Relaxed structures: Pb2GeBr6

In Pb2GeBr6, a fraction x of the Pb atoms was replaced by Sn. Every composition used one cell of 9 atoms with 2 of these sites, and the atoms and the lattice relaxed.

Pb2GeBr6 (P-31m), relaxed in rev-vdW-DF2 (VASP):
{"group": "P-31m", "cell": {"a": 7.403, "c": 6.353}, "sites": [["Br", "6k", 0, 0.3125, 0.2632], ["Ge", "1a", 0, 0, 0], ["Pb", "2c", "1/3", "2/3", 0]]}

Pb2GeBr6 (P-31m), relaxed in vdW-DF3-opt1 (Quantum ESPRESSO):
{"group": "P-31m", "cell": {"a": 7.341, "c": 6.303}, "sites": [["Br", "6k", 0, 0.3117, 0.265], ["Ge", "1a", 0, 0, 0], ["Pb", "2c", "1/3", "2/3", 0]]}

Pb2GeBr6 (P-31m), relaxed in LDA (GPAW):
{"group": "P-31m", "cell": {"a": 7.226, "c": 6.16}, "sites": [["Br", "6k", 0, 0.3112, 0.2669], ["Ge", "1a", 0, 0, 0], ["Pb", "2c", "1/3", "2/3", 0]]}

Pb2GeBr6 (P-31m), relaxed in vdW-DF2 (SIESTA):
{"group": "P-31m", "cell": {"a": 7.768, "c": 6.445}, "sites": [["Br", "6k", 0, 0.3151, 0.2645], ["Ge", "1a", 0, 0, 0], ["Pb", "2c", "1/3", "2/3", 0]]}

SnPbGeBr6 (P312), relaxed in rev-vdW-DF2 (VASP):
{"group": "P312", "cell": {"a": 7.353, "c": 6.351}, "sites": [["Br", "6l", 0.0041, 0.3165, 0.263], ["Ge", "1a", 0, 0, 0], ["Pb", "1e", "2/3", "1/3", 0], ["Sn", "1c", "1/3", "2/3", 0]]}

SnPbGeBr6 (P312), relaxed in vdW-DF3-opt1 (Quantum ESPRESSO):
{"group": "P312", "cell": {"a": 7.292, "c": 6.301}, "sites": [["Br", "6l", 0.0042, 0.3158, 0.2647], ["Ge", "1a", 0, 0, 0], ["Pb", "1e", "2/3", "1/3", 0], ["Sn", "1c", "1/3", "2/3", 0]]}

SnPbGeBr6 (P312), relaxed in LDA (GPAW):
{"group": "P312", "cell": {"a": 7.178, "c": 6.157}, "sites": [["Br", "6l", 0.0044, 0.3155, 0.2667], ["Ge", "1a", 0, 0, 0], ["Pb", "1e", "2/3", "1/3", 0], ["Sn", "1c", "1/3", "2/3", 0]]}

SnPbGeBr6 (P312), relaxed in vdW-DF2 (SIESTA):
{"group": "P312", "cell": {"a": 7.725, "c": 6.443}, "sites": [["Br", "6l", 0.0032, 0.3182, 0.2643], ["Ge", "1a", 0, 0, 0], ["Pb", "1e", "2/3", "1/3", 0], ["Sn", "1c", "1/3", "2/3", 0]]}

Sn2GeBr6 (P-31m), relaxed in rev-vdW-DF2 (VASP):
{"group": "P-31m", "cell": {"a": 7.306, "c": 6.342}, "sites": [["Br", "6k", 0, 0.3164, 0.2629], ["Ge", "1a", 0, 0, 0], ["Sn", "2c", "1/3", "2/3", 0]]}

Sn2GeBr6 (P-31m), relaxed in vdW-DF3-opt1 (Quantum ESPRESSO):
{"group": "P-31m", "cell": {"a": 7.246, "c": 6.292}, "sites": [["Br", "6k", 0, 0.3157, 0.2646], ["Ge", "1a", 0, 0, 0], ["Sn", "2c", "1/3", "2/3", 0]]}

Sn2GeBr6 (P-31m), relaxed in LDA (GPAW):
{"group": "P-31m", "cell": {"a": 7.133, "c": 6.148}, "sites": [["Br", "6k", 0, 0.3154, 0.2664], ["Ge", "1a", 0, 0, 0], ["Sn", "2c", "1/3", "2/3", 0]]}

Sn2GeBr6 (P-31m), relaxed in vdW-DF2 (SIESTA):
{"group": "P-31m", "cell": {"a": 7.685, "c": 6.441}, "sites": [["Br", "6k", 0, 0.3182, 0.264], ["Ge", "1a", 0, 0, 0], ["Sn", "2c", "1/3", "2/3", 0]]}
